Relaxed structures: In4AlP5

In In4AlP5, every P atom was replaced by As or Sb. Each began in the structure of In4AlP5, and the atoms and the lattice relaxed within its symmetry.

In4AlAs5 (R3m), relaxed in PBEsol (VASP):
{"group": "R3m", "cell": {"a": 4.249, "c": 52.045}, "sites": [["Al", "3a", 0, 0, 0.5999], ["As", "3a", 0, 0, 0.0485], ["As", "3a", 0, 0, 0.2531], ["As", "3a", 0, 0, 0.4499], ["As", "3a", 0, 0, 0.6471], ["As", "3a", 0, 0, 0.8513], ["In", "3a", 0, 0, 0.2022], ["In", "3a", 0, 0, 0.3993], ["In", "3a", 0, 0, 0.8007], ["In", "3a", 0, 0, 0.998]]}

In4AlAs5 (R3m), held on the lattice of In4AlP5, relaxed in PBEsol (VASP):
{"group": "R3m", "cell": {"a": 4.098, "c": 50.222}, "sites": [["Al", "3a", 0, 0, 0.5994], ["As", "3a", 0, 0, 0.0483], ["As", "3a", 0, 0, 0.2535], ["As", "3a", 0, 0, 0.4498], ["As", "3a", 0, 0, 0.6467], ["As", "3a", 0, 0, 0.8514], ["In", "3a", 0, 0, 0.2026], ["In", "3a", 0, 0, 0.3994], ["In", "3a", 0, 0, 0.8009], ["In", "3a", 0, 0, 0.9978]]}

In4AlAs5 (R3m), held on the lattice of In4AlP5, relaxed in LDA (SIESTA):
{"group": "R3m", "cell": {"a": 4.083, "c": 50.033}, "sites": [["Al", "3a", 0, 0, 0.4006], ["As", "3a", 0, 0, 0.1486], ["As", "3a", 0, 0, 0.3533], ["As", "3a", 0, 0, 0.5501], ["As", "3a", 0, 0, 0.7464], ["As", "3a", 0, 0, 0.9517], ["In", "3a", 0, 0, 0.0022], ["In", "3a", 0, 0, 0.1991], ["In", "3a", 0, 0, 0.6006], ["In", "3a", 0, 0, 0.7973]]}
